PbGa2H2 (P-3m1)

PbGa2H2 was built from BaGa2H2 (P-3m1) by replacing Ba by Pb.

PBEsol: plane-wave DFT (VASP), gave the structure
PET-OMat-S: machine-learned potential, relaxed for itself

Computing times, on virtual CPUs of a shared server
Method | k-points | One run
PBEsol (VASP) | 12×12×10 | not given
SCAN (GPAW) | 12×12×10 | 1.7 min on 8 CPUs
PET-OMat-S | n/a | under 1 s on 1 CPU
One run is the wall time to compute the 5-atom cell from scratch, at fixed geometry with those k-points, plus any analysis of its bands, orbitals and charges, which differs between methods.

A machine-learned potential finds that this structure, once disturbed, distorts and gains at least 20 meV per atom. Relaxed with PBEsol (GPAW) in place of PBEsol (VASP), this cell has a mean distance to the nearest neighbour of 1.91 Å in place of 1.87 Å, so its geometry is uncertain. The plasma energy is the unscreened one, from the bands' slopes on the Fermi surface, which was sampled on a fine grid of its own, and not on the k-mesh. It is not the plasmon's energy, which is shifted by transitions between bands. Among metals that have been measured, Drude fits to optical data mostly come within 10% of such values for simple and noble metals. They are up to about 40% lower for transition metals and their compounds, and lower still for strongly correlated ones. The mean over directions is a root mean square, and can be far from the value in any one direction: here the values in the basal plane and along c differ by a factor of up to 1.9. Spin-orbit coupling can matter with Pb: in tests on metals with 5d elements, it lowered the plasma energy by 5% typically and 17% at most. The product ρλ of resistivity and mean free path follows from the Fermi surface alone, which was sampled on a fine grid of its own, and not on the k-mesh. It assumes one mean free path λ for all electrons, and gives neither ρ nor λ by itself. The smaller it is, the less resistivity a thin film's or wire's surfaces add. As a guide to real films it is rough: among metals that have been measured, fits to resistivity against thickness match it for some, and are larger for most, at times tenfold. The mean over directions is a harmonic one, and can be far from the value in any one direction: here the values in the basal plane and along c differ by a factor of up to 2.5. Spin-orbit coupling can matter with Pb: in tests on W and Pt, it raised ρλ by 10 to 25%.

The crystal is trigonal (P-3m1). Its primitive cell in POSCAR format:
PbGa2H2
1.0
4.3834 0 0
-2.1917 3.7962 0
0 0 4.5111
H Ga Pb
2 2 1
Direct
0.3333 0.6667 0.0798
0.6667 0.3333 0.9202
0.3333 0.6667 0.4561
0.6667 0.3333 0.5439
0 0 0

At 0 K, PBEsol finds no imaginary vibration at the zone centre, though PET-OMat-S finds it unstable, with imaginary vibration at the zone centre (down to 68i cm⁻¹). In PBEsol it is unstable against its elements.

Formation energy (eV/atom): PBEsol gives 0.173, PET-OMat-S gives 0.209
Volume per atom (Å³): PBEsol gives 15.01, PET-OMat-S gives 16.27
Drude plasma energy (mean over directions), in eV: PBEsol gives 3.30
Resistivity times mean free path, ρλ (mean over directions), in 10⁻¹⁶ Ω m²: PBEsol gives 33

It has no band gap in PBEsol, and the states at the Fermi level are mainly Pb p and Ga p. In GPAW, PBEsol gives a Drude plasma energy (mean over directions) of 3.42 eV.